Relaxed structures: ZnS

Biaxial strain was applied to ZnS in the (0001) plane. Positive strain is tensile. The atoms and the rest of the lattice relaxed, so that the only stress is the imposed one.

ZnS (P63mc), -0.8% biaxial strain in the (0001) plane, relaxed in PBEsol (GPAW):
{"group": "P6_3mc", "cell": {"a": 3.751, "c": 6.237}, "sites": [["S", "2b", "1/3", "2/3", 0.3733], ["Zn", "2b", "1/3", "2/3", 0.0017]]}

ZnS (P63mc), +0.8% biaxial strain in the (0001) plane, relaxed in PBEsol (GPAW):
{"group": "P6_3mc", "cell": {"a": 3.811, "c": 6.176}, "sites": [["S", "2b", "1/3", "2/3", 0.3758], ["Zn", "2b", "1/3", "2/3", 0.9992]]}

ZnS (P63mc), +1.6% biaxial strain in the (0001) plane, relaxed in PBEsol (GPAW):
{"group": "P6_3mc", "cell": {"a": 3.841, "c": 6.145}, "sites": [["S", "2b", "1/3", "2/3", 0.377], ["Zn", "2b", "1/3", "2/3", 0.998]]}

ZnS (P63mc), +1.6% biaxial strain in the (0001) plane, other dimensions held, relaxed in PBEsol (GPAW):
{"group": "P6_3mc", "cell": {"a": 3.841, "c": 6.206}, "sites": [["S", "2b", "1/3", "2/3", 0.376], ["Zn", "2b", "1/3", "2/3", 0.999]]}
